Trigonal HfV3S5Te3 from first principles

HfV3S5Te3 was derived from ZrMo3S5Te3 (P3m1; itself made from MoS2 by substitution) by replacing Mo by V, then replacing Zr by Hf.

How was it computed?
VASP relaxed the cell in r2SCAN+D3(BJ), with PBE PAW potentials (S, V_sv, Te, Hf_pv), a 500 eV cutoff, Gaussian smearing of 0.1 eV. A copy was also relaxed with rev-vdW-DF2 (VASP).

Computing times, on virtual CPUs of a shared Intel Xeon server
Method | k-points | One run
r2SCAN+D3(BJ) (VASP) | 12×12×2 | not given
r2SCAN+D3(BJ) (GPAW) | 12×12×2 | 20 min on 8 CPUs
rev-vdW-DF2 (VASP) | 12×12×2 | not given
SCAN+rVV10 (VASP) | 12×12×2 | not given
HSE06+D3(BJ) (VASP) | 7×7×1 | not given
PBEsol+DMFT (w2dynamics) | 12×12×2 | not given
One run is the wall time to compute the 12-atom cell from scratch, at fixed geometry with those k-points, plus any analysis of its bands, orbitals and charges, which differs between methods. DMFT's k-points and times are for primitive cells, which can have fewer atoms, and one run covers its bands and all the iterations of its loop.

r2SCAN+D3(BJ) tends to overstate a metal's moments. The formation energy's elemental references include the S8 molecule. The density of states is a broadened average over interpolated bands, and can be 20% or more from the value at the Fermi level itself. The spins were started parallel, and another order may lie lower.

What does the calculation predict?
Method | Formation energy (eV/atom) | Spin moment per atom (μB) | Volume per atom (Å³) | Density of states within 0.4 eV of E_F (states/eV per atom)
r2SCAN+D3(BJ) | −0.888 | 0.31 | 21.13 | 0.41
rev-vdW-DF2 | −0.815 | 0.17 | 20.82 | 0.68

It has no band gap in r2SCAN+D3(BJ). r2SCAN-L in the program VASP has no result, as it failed a test of convergence. Dynamical mean-field theory (PBEsol+DMFT in w2dynamics; U = 4.9 eV and J = 0.64 eV on V d; a static U of 3 eV on S p and 2 eV on Te p) describes the paramagnet at 600 K. Such results depend on U and J, and some true Mott insulators stay metals. The paramagnet is a metal whose quasiparticles are damped, so its mass enhancement is rough. It has a mass enhancement of 1.6 and no large unscreened d moment.

Where are the atoms?
The crystal is trigonal (P3m1). Its primitive cell in POSCAR format:
HfV3S5Te3
1.0
3.3769 0 0
-1.6885 2.9245 0
0 0 25.6715
S Hf V Te
5 1 3 3
Direct
0.6667 0.3333 0.309
0.3333 0.6667 0.1926
0.3333 0.6667 0.0813
0.6667 0.3333 0.81
0.3333 0.6667 0.5586
0.3333 0.6667 0.8689
0.6667 0.3333 0.1371
0.3333 0.6667 0.36
0.6667 0.3333 0.6102
0.6667 0.3333 0.4331
0.3333 0.6667 0.6831
0.6667 0.3333 0.956